Relaxed structures from a DFT study of InGaZnO4 (R3m) with Nb on 6.25% of the Ga sites (7.7×10²⁰ cm⁻³); crystal with Ga and Zn in separate layers, periodic array of neutral dopants, at the undoped r2SCAN lattice

They can include metastable forms, forms that only their symmetry keeps from distorting, and reference structures, such as a clean host or a free molecule. Many lattices were held, and may come from another functional.

A doped cell (15 Ga, 16 In, 1 Nb, 64 O and 16 Zn atoms, net moment 0.9 μB), relaxed in r2SCAN on the undoped crystal's lattice:
112
Lattice="-6.6213 3.8228 8.5883 6.6213 3.8228 8.5883 0 7.6456 -8.5883" pbc="T T T"
O 0.001 7.657 -6.077
O -0.018 3.839 -4.116
O 1.631 6.696 -4.116
O -3.306 9.541 -4.111
O -0.005 9.541 -4.111
O 3.306 9.557 -4.122
O -1.655 6.706 -4.032
In 0.015 7.659 -2.967
O 0.011 5.728 -1.96
O -1.655 8.617 -1.958
O 1.678 8.612 -1.967
Zn -3.314 5.734 0.01
Zn 0.003 5.734 0.01
Zn -1.655 8.608 0.009
Zn 1.664 8.608 -0.002
O -1.655 4.772 0.549
O 4.966 10.516 0.453
O 0.004 1.9 0.565
O 1.658 4.775 0.553
O 3.329 7.649 0.577
O -3.319 7.652 0.55
O 0.009 7.652 0.55
O -4.976 10.523 0.57
O -1.655 10.521 0.555
O 1.666 10.523 0.57
Ga 0.009 1.952 2.532
O -1.655 2.875 2.505
O 1.66 2.869 2.51
Ga -1.655 4.787 2.527
Ga 1.643 4.771 2.523
O -3.307 5.737 2.496
O -0.003 5.737 2.496
O 3.302 5.708 2.512
Ga -3.299 7.643 2.526
Ga -0.011 7.643 2.526
Ga 3.247 7.584 2.535
O 4.966 8.541 2.529
O -4.957 8.601 2.508
O -1.655 8.601 2.496
O 1.647 8.601 2.508
Nb 4.966 10.427 2.517
Ga -4.927 10.51 2.53
Ga -1.655 10.51 2.522
Ga 1.616 10.51 2.53
O -3.302 11.472 2.512
O -0.009 11.472 2.512
O 3.309 11.48 2.511
O -4.954 4.785 4.472
O -1.655 4.778 4.479
O 1.644 4.785 4.472
O 4.966 4.787 4.466
O -3.312 7.648 4.478
O 0.002 7.648 4.478
O 3.329 7.662 4.472
O -1.655 10.503 4.47
O 1.679 10.519 4.473
O 0.005 13.38 4.466
In 1.653 2.869 5.534
In 3.309 5.735 5.534
In -3.313 11.467 5.524
In 0.002 11.467 5.524
In -1.655 2.872 5.556
In -3.31 5.736 5.555
In -0.001 5.736 5.555
In -4.963 8.602 5.554
In -1.655 8.602 5.555
In 1.653 8.602 5.554
In 4.966 8.586 5.638
In 3.295 11.481 5.621
O -3.316 3.819 6.608
O 0.006 3.819 6.608
O 3.309 3.825 6.577
O -4.975 6.691 6.604
O -1.655 6.692 6.61
O 1.664 6.691 6.604
O 4.966 6.667 6.621
O -3.313 9.569 6.605
O 0.003 9.569 6.605
O 3.299 9.551 6.628
O -1.655 12.422 6.569
O 1.633 12.435 6.621
Zn -6.585 3.846 8.516
Zn 3.275 3.846 8.516
Zn -1.655 12.375 8.495
Zn -3.307 3.826 8.571
Zn -0.004 3.826 8.571
Zn -4.964 6.692 8.569
Zn -1.655 6.689 8.575
Zn 1.653 6.692 8.569
Zn 4.966 6.682 8.589
Zn -3.313 9.549 8.568
Zn 0.002 9.549 8.568
Zn 1.647 12.431 8.586
O -3.314 5.735 9.139
O 0.003 5.735 9.139
O -1.655 8.605 9.14
O 1.653 8.598 9.141
O 3.307 5.723 9.154
O -0.019 11.472 9.166
Ga -3.307 5.737 11.106
Ga -0.003 5.737 11.106
Ga 3.302 5.775 11.12
O -1.655 6.687 11.093
O 1.651 6.692 11.098
Ga -1.655 8.589 11.106
Ga 1.668 8.594 11.111
O 0.009 9.53 11.1
Ga 0.063 11.407 11.123
In -1.655 6.693 14.109
In 1.658 6.692 14.122
In 0.002 9.558 14.123
O 0.001 7.648 15.165
